Relaxed structures: In3GaTeSe3

In In3GaTeSe3, a fraction x of the Ga atoms was replaced by Al. Every composition used one cell of 24 atoms with 3 of these sites, and the atoms and the lattice relaxed.

In3GaTeSe3 (P3m1), relaxed in PBE+D3(BJ):
{"group": "P3m1", "cell": {"a": 4.041, "c": 16.858}, "sites": [["Ga", "1c", "2/3", "1/3", 0.675], ["In", "1b", "1/3", "2/3", 0.1646], ["In", "1b", "1/3", "2/3", 0.3302], ["In", "1c", "2/3", "1/3", 0.8303], ["Se", "1b", "1/3", "2/3", 0.9063], ["Se", "1c", "2/3", "1/3", 0.0888], ["Se", "1c", "2/3", "1/3", 0.4067], ["Te", "1b", "1/3", "2/3", 0.5981]]}

In9AlGa2Te3Se9 (P31m), relaxed in PBE+D3(BJ):
{"group": "P31m", "cell": {"a": 6.997, "c": 16.88}, "sites": [["Al", "1a", 0, 0, 0.6696], ["Ga", "2b", "1/3", "2/3", 0.6775], ["In", "1a", 0, 0, 0.8268], ["In", "2b", "1/3", "2/3", 0.8328], ["In", "3c", 0, 0.3332, 0.1644], ["In", "3c", 0, 0.3333, 0.3299], ["Se", "1a", 0, 0, 0.0888], ["Se", "1a", 0, 0, 0.4065], ["Se", "2b", "1/3", "2/3", 0.0888], ["Se", "2b", "1/3", "2/3", 0.4063], ["Se", "3c", 0, 0.3304, 0.9069], ["Te", "3c", 0, 0.3368, 0.5981]]}

In3AlTeSe3 (P3m1), relaxed in PBE+D3(BJ):
{"group": "P3m1", "cell": {"a": 4.035, "c": 16.926}, "sites": [["Al", "1c", "2/3", "1/3", 0.3255], ["In", "1b", "1/3", "2/3", 0.6708], ["In", "1b", "1/3", "2/3", 0.8358], ["In", "1c", "2/3", "1/3", 0.1684], ["Se", "1b", "1/3", "2/3", 0.0919], ["Se", "1c", "2/3", "1/3", 0.5942], ["Se", "1c", "2/3", "1/3", 0.9112], ["Te", "1b", "1/3", "2/3", 0.402]]}
